Relaxed structures: BaMg2Bi2

Biaxial strain was applied to BaMg2Bi2 in the (0001) plane. Positive strain is tensile. The atoms and the rest of the lattice relaxed, so that the only stress is the imposed one.

BaMg2Bi2 (P-3m1), -3% biaxial strain in the (0001) plane, relaxed in PBE (GPAW):
{"group": "P-3m1", "cell": {"a": 4.772, "c": 8.488}, "sites": [["Ba", "1a", 0, 0, 0], ["Bi", "2d", "1/3", "2/3", 0.2656], ["Mg", "2d", "1/3", "2/3", 0.6183]]}

BaMg2Bi2 (P-3m1), -1.5% biaxial strain in the (0001) plane, relaxed in PBE (GPAW):
{"group": "P-3m1", "cell": {"a": 4.845, "c": 8.408}, "sites": [["Ba", "1a", 0, 0, 0], ["Bi", "2d", "1/3", "2/3", 0.2651], ["Mg", "2d", "1/3", "2/3", 0.6205]]}

BaMg2Bi2 (P-3m1), +1.5% biaxial strain in the (0001) plane, relaxed in PBE (GPAW):
{"group": "P-3m1", "cell": {"a": 4.993, "c": 8.248}, "sites": [["Ba", "1a", 0, 0, 0], ["Bi", "2d", "1/3", "2/3", 0.2637], ["Mg", "2d", "1/3", "2/3", 0.6245]]}

BaMg2Bi2 (P-3m1), +3% biaxial strain in the (0001) plane, relaxed in PBE (GPAW):
{"group": "P-3m1", "cell": {"a": 5.067, "c": 8.167}, "sites": [["Ba", "1a", 0, 0, 0], ["Bi", "2d", "1/3", "2/3", 0.2629], ["Mg", "2d", "1/3", "2/3", 0.6263]]}

BaMg2Bi2 (P-3m1), +3% biaxial strain in the (0001) plane, other dimensions held, relaxed in PBE (GPAW):
{"group": "P-3m1", "cell": {"a": 5.067, "c": 8.328}, "sites": [["Ba", "1a", 0, 0, 0], ["Bi", "2d", "1/3", "2/3", 0.2649], ["Mg", "2d", "1/3", "2/3", 0.6243]]}
